Crystal record: Na2SrCdCl6 (Fm-3m)

Na2SrCdCl6 was modelled from Cs2SrCdCl6 (Fm-3m) by replacing Cs by Na.

Method
We optimised the atoms and lattice with plane-wave r2SCAN in our DFT code, keeping the symmetry. We then ran the hybrid HSE06 (Quantum ESPRESSO) on the result. For comparison we relaxed it with PBEsol (our DFT code).

Computing times, on virtual CPUs of a shared AMD EPYC server
Method | k-points | One run
r2SCAN (our DFT code) | 4×4×4 | 29 s on 1 CPU
PBEsol (our DFT code) | 4×4×4 | 23 s on 1 CPU
LC-ωPBE (VASP) | 2×2×2 | not given
HSE06 (Quantum ESPRESSO) | 2×2×2 | not given
One run is the wall time to compute the 10-atom cell from scratch, at fixed geometry with those k-points, plus any analysis of its bands, orbitals and charges, which differs between methods.

A machine-learned potential finds that this structure, once disturbed, distorts and gains at least 169 meV per atom.

Structure
The crystal is cubic, Fm-3m (No. 225), with a = 10.776 Å. Its sites are Cl 24e (0, 0, 0.2595); Sr 4a (0, 0, 0); Cd 4b (0, 0, 1/2); Na 8c (1/4, 1/4, 1/4). Sr has 6 Cl at 2.80 Å; Cd has 6 Cl at 2.59 Å.

Properties
Property | r2SCAN | HSE06 | PBEsol
Band gap (eV) | 4.42 | 4.95 | 3.66
Formation energy (eV/atom) | −1.887 | n/a | −1.654
Volume per atom (Å³) | 31.28 | n/a | 30.40
Harmonic-mean electron mass (m_e) | 0.454 | n/a | 0.427
Mean electronic permittivity | 2.51 | n/a | 2.73
Highest TO phonon at Γ (cm⁻¹) | 302 | n/a | 300

In r2SCAN the valence edge is mainly Cl p. LC-ωPBE typically makes a semiconductor's gap 4.5 eV too wide. The hybrid LC-ωPBE in the program VASP disagrees on the band gap, giving 10.15 eV. AK13 in the program VASP disagrees on the harmonic-mean electron mass, giving 0.730 m_e.

Stability
At 0 K, r2SCAN finds it unstable, with imaginary vibration at the zone centre (down to 94i cm⁻¹).